Relaxed structures: Ru6IrAg

In Ru6IrAg, one Ag atom in 4 was replaced by Cu, Pd or Pt. All runs used one cell of 32 atoms, in which the atoms and the lattice relaxed.

Ru6IrAg (P4/mmm), relaxed in r2SCAN+SOC:
{"group": "P4/mmm", "cell": {"a": 3.817, "c": 7.686}, "sites": [["Ag", "1d", 0.5, 0.5, 0.5], ["Ir", "1c", 0.5, 0.5, 0], ["Ru", "1a", 0, 0, 0], ["Ru", "1b", 0, 0, 0.5], ["Ru", "4i", 0, 0.5, 0.2423]]}

Ru6IrAg (P4/mmm), relaxed in HSE06:
{"group": "P4/mmm", "cell": {"a": 3.792, "c": 7.643}, "sites": [["Ag", "1d", 0.5, 0.5, 0.5], ["Ir", "1c", 0.5, 0.5, 0], ["Ru", "1a", 0, 0, 0], ["Ru", "1b", 0, 0, 0.5], ["Ru", "4i", 0, 0.5, 0.2418]]}

Ru6IrAg (P4/mmm), relaxed in HSE12:
{"group": "P4/mmm", "cell": {"a": 3.784, "c": 7.631}, "sites": [["Ag", "1d", 0.5, 0.5, 0.5], ["Ir", "1c", 0.5, 0.5, 0], ["Ru", "1a", 0, 0, 0], ["Ru", "1b", 0, 0, 0.5], ["Ru", "4i", 0, 0.5, 0.2418]]}

Cu substituting for Ag in Ru6IrAg (P4/mmm), 1 in 4, relaxed in r2SCAN:
{"group": "I4/mmm", "cell": {"a": 7.611, "c": 15.313}, "sites": [["Ag", "2a", 0, 0, 0], ["Ag", "4c", 0, 0.5, 0], ["Cu", "2b", 0, 0, 0.5], ["Ir", "4d", 0, 0.5, 0.25], ["Ir", "4e", 0, 0, 0.2499], ["Ru", "8f", 0.25, 0.25, 0.25], ["Ru", "8h", 0.2443, 0.2443, 0.5], ["Ru", "16n", 0, 0.2463, 0.373], ["Ru", "16n", 0, 0.2498, 0.129]]}

Cu substituting for Ag in Ru6IrAg (P4/mmm), 1 in 4, relaxed in PBEsol:
{"group": "I4/mmm", "cell": {"a": 7.573, "c": 15.244}, "sites": [["Ag", "2a", 0, 0, 0], ["Ag", "4c", 0, 0.5, 0], ["Cu", "2b", 0, 0, 0.5], ["Ir", "4d", 0, 0.5, 0.25], ["Ir", "4e", 0, 0, 0.2499], ["Ru", "8f", 0.25, 0.25, 0.25], ["Ru", "8h", 0.2448, 0.2448, 0.5], ["Ru", "16n", 0, 0.2466, 0.3731], ["Ru", "16n", 0, 0.2499, 0.1287]]}

Cu substituting for Ag in Ru6IrAg (P4/mmm), 1 in 4, relaxed in HSE06:
{"group": "I4/mmm", "cell": {"a": 7.564, "c": 15.23}, "sites": [["Ag", "2a", 0, 0, 0], ["Ag", "4c", 0, 0.5, 0], ["Cu", "2b", 0, 0, 0.5], ["Ir", "4d", 0, 0.5, 0.25], ["Ir", "4e", 0, 0, 0.25], ["Ru", "8f", 0.25, 0.25, 0.25], ["Ru", "8h", 0.2442, 0.2442, 0.5], ["Ru", "16n", 0, 0.2467, 0.3728], ["Ru", "16n", 0, 0.2496, 0.1293]]}

Cu substituting for Ag in Ru6IrAg (P4/mmm), 1 in 4, relaxed in HSE12:
{"group": "I4/mmm", "cell": {"a": 7.55, "c": 15.2}, "sites": [["Ag", "2a", 0, 0, 0], ["Ag", "4c", 0, 0.5, 0], ["Cu", "2b", 0, 0, 0.5], ["Ir", "4d", 0, 0.5, 0.25], ["Ir", "4e", 0, 0, 0.2501], ["Ru", "8f", 0.25, 0.25, 0.25], ["Ru", "8h", 0.244, 0.244, 0.5], ["Ru", "16n", 0, 0.2467, 0.3728], ["Ru", "16n", 0, 0.2496, 0.1294]]}

Pd substituting for Ag in Ru6IrAg (P4/mmm), 1 in 4, relaxed in r2SCAN:
{"group": "I4/mmm", "cell": {"a": 7.624, "c": 15.337}, "sites": [["Ag", "2b", 0, 0, 0.5], ["Ag", "4c", 0, 0.5, 0], ["Ir", "4d", 0, 0.5, 0.25], ["Ir", "4e", 0, 0, 0.2506], ["Pd", "2a", 0, 0, 0], ["Ru", "8f", 0.25, 0.25, 0.25], ["Ru", "8h", 0.2477, 0.2477, 0], ["Ru", "16n", 0, 0.2475, 0.1277], ["Ru", "16n", 0, 0.2501, 0.3712]]}

Pd substituting for Ag in Ru6IrAg (P4/mmm), 1 in 4, relaxed in PBEsol:
{"group": "I4/mmm", "cell": {"a": 7.587, "c": 15.263}, "sites": [["Ag", "2a", 0, 0, 0], ["Ag", "4c", 0, 0.5, 0], ["Ir", "4d", 0, 0.5, 0.25], ["Ir", "4e", 0, 0, 0.2494], ["Pd", "2b", 0, 0, 0.5], ["Ru", "8f", 0.25, 0.25, 0.25], ["Ru", "8h", 0.2479, 0.2479, 0.5], ["Ru", "16n", 0, 0.2476, 0.3725], ["Ru", "16n", 0, 0.2502, 0.1285]]}

Pd substituting for Ag in Ru6IrAg (P4/mmm), 1 in 4, relaxed in HSE06:
{"group": "I4/mmm", "cell": {"a": 7.575, "c": 15.254}, "sites": [["Ag", "2a", 0, 0, 0], ["Ag", "4c", 0, 0.5, 0], ["Ir", "4d", 0, 0.5, 0.25], ["Ir", "4e", 0, 0, 0.2495], ["Pd", "2b", 0, 0, 0.5], ["Ru", "8f", 0.25, 0.25, 0.25], ["Ru", "8h", 0.2473, 0.2473, 0.5], ["Ru", "16n", 0, 0.2474, 0.3721], ["Ru", "16n", 0, 0.25, 0.129]]}

Pd substituting for Ag in Ru6IrAg (P4/mmm), 1 in 4, relaxed in HSE12:
{"group": "I4/mmm", "cell": {"a": 7.561, "c": 15.224}, "sites": [["Ag", "2b", 0, 0, 0.5], ["Ag", "4c", 0, 0.5, 0], ["Ir", "4d", 0, 0.5, 0.25], ["Ir", "4e", 0, 0, 0.2504], ["Pd", "2a", 0, 0, 0], ["Ru", "8f", 0.25, 0.25, 0.25], ["Ru", "8h", 0.2473, 0.2473, 0], ["Ru", "16n", 0, 0.2473, 0.1279], ["Ru", "16n", 0, 0.25, 0.371]]}

Pt substituting for Ag in Ru6IrAg (P4/mmm), 1 in 4, relaxed in r2SCAN:
{"group": "I4/mmm", "cell": {"a": 7.626, "c": 15.342}, "sites": [["Ag", "2a", 0, 0, 0], ["Ag", "4c", 0, 0.5, 0], ["Ir", "4d", 0, 0.5, 0.25], ["Ir", "4e", 0, 0, 0.2488], ["Pt", "2b", 0, 0, 0.5], ["Ru", "8f", 0.25, 0.25, 0.25], ["Ru", "8h", 0.2479, 0.2479, 0.5], ["Ru", "16n", 0, 0.247, 0.3723], ["Ru", "16n", 0, 0.2503, 0.1288]]}

Pt substituting for Ag in Ru6IrAg (P4/mmm), 1 in 4, relaxed in PBEsol:
{"group": "I4/mmm", "cell": {"a": 7.59, "c": 15.268}, "sites": [["Ag", "2a", 0, 0, 0], ["Ag", "4c", 0, 0.5, 0], ["Ir", "4d", 0, 0.5, 0.25], ["Ir", "4e", 0, 0, 0.2489], ["Pt", "2b", 0, 0, 0.5], ["Ru", "8f", 0.25, 0.25, 0.25], ["Ru", "8h", 0.2482, 0.2482, 0.5], ["Ru", "16n", 0, 0.2472, 0.3725], ["Ru", "16n", 0, 0.2503, 0.1285]]}

Pt substituting for Ag in Ru6IrAg (P4/mmm), 1 in 4, relaxed in r2SCAN+SOC:
{"group": "I4/mmm", "cell": {"a": 7.628, "c": 15.341}, "sites": [["Ag", "2a", 0, 0, 0], ["Ag", "4c", 0, 0.5, 0], ["Ir", "4d", 0, 0.5, 0.25], ["Ir", "4e", 0, 0, 0.2487], ["Pt", "2b", 0, 0, 0.5], ["Ru", "8f", 0.25, 0.25, 0.25], ["Ru", "8h", 0.248, 0.248, 0.5], ["Ru", "16n", 0, 0.247, 0.3723], ["Ru", "16n", 0, 0.2504, 0.1287]]}

Pt substituting for Ag in Ru6IrAg (P4/mmm), 1 in 4, relaxed in HSE06:
{"group": "I4/mmm", "cell": {"a": 7.578, "c": 15.255}, "sites": [["Ag", "2b", 0, 0, 0.5], ["Ag", "4c", 0, 0.5, 0], ["Ir", "4d", 0, 0.5, 0.25], ["Ir", "4e", 0, 0, 0.251], ["Pt", "2a", 0, 0, 0], ["Ru", "8f", 0.25, 0.25, 0.25], ["Ru", "8h", 0.2477, 0.2477, 0], ["Ru", "16n", 0, 0.2468, 0.1279], ["Ru", "16n", 0, 0.2501, 0.371]]}

Pt substituting for Ag in Ru6IrAg (P4/mmm), 1 in 4, relaxed in HSE12:
{"group": "I4/mmm", "cell": {"a": 7.564, "c": 15.225}, "sites": [["Ag", "2a", 0, 0, 0], ["Ag", "4c", 0, 0.5, 0], ["Ir", "4d", 0, 0.5, 0.25], ["Ir", "4e", 0, 0, 0.2492], ["Pt", "2b", 0, 0, 0.5], ["Ru", "8f", 0.25, 0.25, 0.25], ["Ru", "8h", 0.2478, 0.2478, 0.5], ["Ru", "16n", 0, 0.2467, 0.3721], ["Ru", "16n", 0, 0.2501, 0.129]]}
